Relaxed structures: TiCu

The amount of Li in TiCu was varied, by putting it in place of one Cu atom in cells of 40, 16 and 8 atoms. In each cell the atoms and the lattice relaxed.

TiCu (P4/nmm), relaxed in HSEsol:
{"group": "P4/nmm", "origin": 2, "cell": {"a": 3.08, "c": 5.825}, "sites": [["Cu", "2c", 0.25, 0.25, 0.3908], ["Ti", "2c", 0.25, 0.25, 0.8559]]}

Li substituting for Cu in TiCu (P4/nmm), 5% Li, relaxed in r2SCAN:
{"group": "I4", "cell": {"a": 9.796, "c": 11.791}, "sites": [["Cu", "2a", 0, 0, 0.3453], ["Cu", "4b", 0, 0.5, 0.4542], ["Cu", "8c", 0.0979, 0.702, 0.8451], ["Cu", "8c", 0.0992, 0.6997, 0.3452], ["Cu", "8c", 0.1012, 0.2008, 0.9552], ["Cu", "8c", 0.1013, 0.2009, 0.454], ["Li", "2a", 0, 0, 0.8549], ["Ti", "2a", 0, 0, 0.0824], ["Ti", "2a", 0, 0, 0.5747], ["Ti", "4b", 0, 0.5, 0.2222], ["Ti", "8c", 0.0991, 0.7001, 0.5766], ["Ti", "8c", 0.0991, 0.7013, 0.0765], ["Ti", "8c", 0.1005, 0.2009, 0.2237], ["Ti", "8c", 0.1011, 0.201, 0.721]]}

Li substituting for Cu in TiCu (P4/nmm), 5% Li, relaxed in PBEsol:
{"group": "I4", "cell": {"a": 9.721, "c": 11.73}, "sites": [["Cu", "2a", 0, 0, 0.345], ["Cu", "4b", 0, 0.5, 0.4544], ["Cu", "8c", 0.0979, 0.7021, 0.8449], ["Cu", "8c", 0.0997, 0.6995, 0.345], ["Cu", "8c", 0.101, 0.2003, 0.9556], ["Cu", "8c", 0.1011, 0.2011, 0.4542], ["Li", "2a", 0, 0, 0.8548], ["Ti", "2a", 0, 0, 0.083], ["Ti", "2a", 0, 0, 0.5749], ["Ti", "4b", 0, 0.5, 0.2219], ["Ti", "8c", 0.0992, 0.7012, 0.077], ["Ti", "8c", 0.0992, 0.7, 0.5769], ["Ti", "8c", 0.1005, 0.2011, 0.2234], ["Ti", "8c", 0.1009, 0.2006, 0.7205]]}

Li substituting for Cu in TiCu (P4/nmm), 5% Li, relaxed in HSE06:
{"group": "I4", "cell": {"a": 9.824, "c": 11.842}, "sites": [["Cu", "2a", 0, 0, 0.3452], ["Cu", "4b", 0, 0.5, 0.4544], ["Cu", "8c", 0.0983, 0.7016, 0.845], ["Cu", "8c", 0.0997, 0.6995, 0.3451], ["Cu", "8c", 0.1004, 0.1996, 0.955], ["Cu", "8c", 0.1008, 0.2008, 0.4544], ["Li", "2a", 0, 0, 0.8541], ["Ti", "2a", 0, 0, 0.0837], ["Ti", "2a", 0, 0, 0.5765], ["Ti", "4b", 0, 0.5, 0.2208], ["Ti", "8c", 0.0993, 0.7014, 0.0778], ["Ti", "8c", 0.0995, 0.6999, 0.5778], ["Ti", "8c", 0.1004, 0.2011, 0.2226], ["Ti", "8c", 0.1009, 0.2009, 0.7198]]}

Li substituting for Cu in TiCu (P4/nmm), 5% Li, relaxed in HSEsol:
{"group": "I4", "cell": {"a": 9.729, "c": 11.703}, "sites": [["Cu", "2a", 0, 0, 0.3455], ["Cu", "4b", 0, 0.5, 0.4542], ["Cu", "8c", 0.0983, 0.7015, 0.8453], ["Cu", "8c", 0.0996, 0.6996, 0.3454], ["Cu", "8c", 0.1006, 0.1999, 0.9549], ["Cu", "8c", 0.1009, 0.2008, 0.4541], ["Li", "2a", 0, 0, 0.8544], ["Ti", "2a", 0, 0, 0.0832], ["Ti", "2a", 0, 0, 0.5759], ["Ti", "4b", 0, 0.5, 0.2213], ["Ti", "8c", 0.0993, 0.7013, 0.0774], ["Ti", "8c", 0.0995, 0.6999, 0.5774], ["Ti", "8c", 0.1004, 0.201, 0.2229], ["Ti", "8c", 0.1009, 0.2009, 0.7202]]}

Li substituting for Cu in TiCu (P4/nmm), 12.5% Li, relaxed in r2SCAN:
{"group": "I4mm", "cell": {"a": 6.186, "c": 11.867}, "sites": [["Cu", "2a", 0, 0, 0.8058], ["Cu", "4b", 0, 0.5, 0.3049], ["Cu", "8c", 0.2496, 0.2496, 0.6957], ["Li", "2a", 0, 0, 0.2946], ["Ti", "2a", 0, 0, 0.0685], ["Ti", "2a", 0, 0, 0.5741], ["Ti", "4b", 0, 0.5, 0.0749], ["Ti", "8c", 0.2497, 0.2497, 0.4287]]}

Li substituting for Cu in TiCu (P4/nmm), 12.5% Li, relaxed in PBEsol:
{"group": "I4mm", "cell": {"a": 6.129, "c": 11.834}, "sites": [["Cu", "2a", 0, 0, 0.8059], ["Cu", "4b", 0, 0.5, 0.3051], ["Cu", "8c", 0.2499, 0.2499, 0.1955], ["Li", "2a", 0, 0, 0.2946], ["Ti", "2a", 0, 0, 0.068], ["Ti", "2a", 0, 0, 0.5738], ["Ti", "4b", 0, 0.5, 0.0745], ["Ti", "8c", 0.2494, 0.2494, 0.4291]]}

Li substituting for Cu in TiCu (P4/nmm), 12.5% Li, relaxed in HSE06:
{"group": "I4mm", "cell": {"a": 6.201, "c": 11.92}, "sites": [["Cu", "2a", 0, 0, 0.8057], ["Cu", "4b", 0, 0.5, 0.3052], ["Cu", "8c", 0.2489, 0.2489, 0.1957], ["Li", "2a", 0, 0, 0.2951], ["Ti", "2a", 0, 0, 0.067], ["Ti", "2a", 0, 0, 0.5728], ["Ti", "4b", 0, 0.5, 0.0734], ["Ti", "8c", 0.2491, 0.2491, 0.4298]]}

Li substituting for Cu in TiCu (P4/nmm), 12.5% Li, relaxed in HSEsol:
{"group": "I4mm", "cell": {"a": 6.142, "c": 11.781}, "sites": [["Cu", "2a", 0, 0, 0.8055], ["Cu", "4b", 0, 0.5, 0.3049], ["Cu", "8c", 0.2492, 0.2492, 0.1959], ["Li", "2a", 0, 0, 0.2949], ["Ti", "2a", 0, 0, 0.0674], ["Ti", "2a", 0, 0, 0.5733], ["Ti", "4b", 0, 0.5, 0.0738], ["Ti", "8c", 0.2492, 0.2492, 0.4294]]}

Li substituting for Cu in TiCu (P4/nmm), 25% Li, relaxed in r2SCAN:
8
Lattice="-3.0866 -3.0866 0 3.0866 -3.0866 0 0 3.0866 6.0062" pbc="T T T"
Ti -1.543 -3.087 0.833
Ti 1.543 -3.087 0.93
Cu 0 -4.63 2.35
Cu 0 -1.543 2.35
Li 1.543 0 3.549
Cu -1.543 0 3.668
Ti 0 -1.543 5.172
Ti 0 1.543 5.172

Li substituting for Cu in TiCu (P4/nmm), 25% Li, relaxed in PBEsol:
8
Lattice="-3.0587 -3.0587 0 3.0587 -3.0587 0 0 3.0587 5.9838" pbc="T T T"
Ti -1.529 -3.059 0.828
Ti 1.529 -3.059 0.92
Cu 0 -4.588 2.339
Cu 0 -1.529 2.339
Li 1.529 0 3.539
Cu -1.529 0 3.657
Ti 0 -1.529 5.156
Ti 0 1.529 5.156

Li substituting for Cu in TiCu (P4/nmm), 25% Li, relaxed in HSE06:
8
Lattice="-3.0905 -3.0905 0 3.0905 -3.0905 0 0 3.0905 6.0436" pbc="T T T"
Ti -1.545 -3.091 0.825
Ti 1.545 -3.091 0.91
Cu 0 -4.636 2.369
Cu 0 -1.545 2.369
Li 1.545 0 3.575
Cu -1.545 0 3.691
Ti 0 -1.545 5.218
Ti 0 1.545 5.218

Li substituting for Cu in TiCu (P4/nmm), 25% Li, relaxed in HSEsol:
8
Lattice="-3.0628 -3.0628 0 3.0628 -3.0628 0 0 3.0628 5.9662" pbc="T T T"
Ti -1.531 -3.063 0.819
Ti 1.531 -3.063 0.906
Cu 0 -4.594 2.34
Cu 0 -1.531 2.34
Li 1.531 0 3.529
Cu -1.531 0 3.64
Ti 0 -1.531 5.146
Ti 0 1.531 5.146
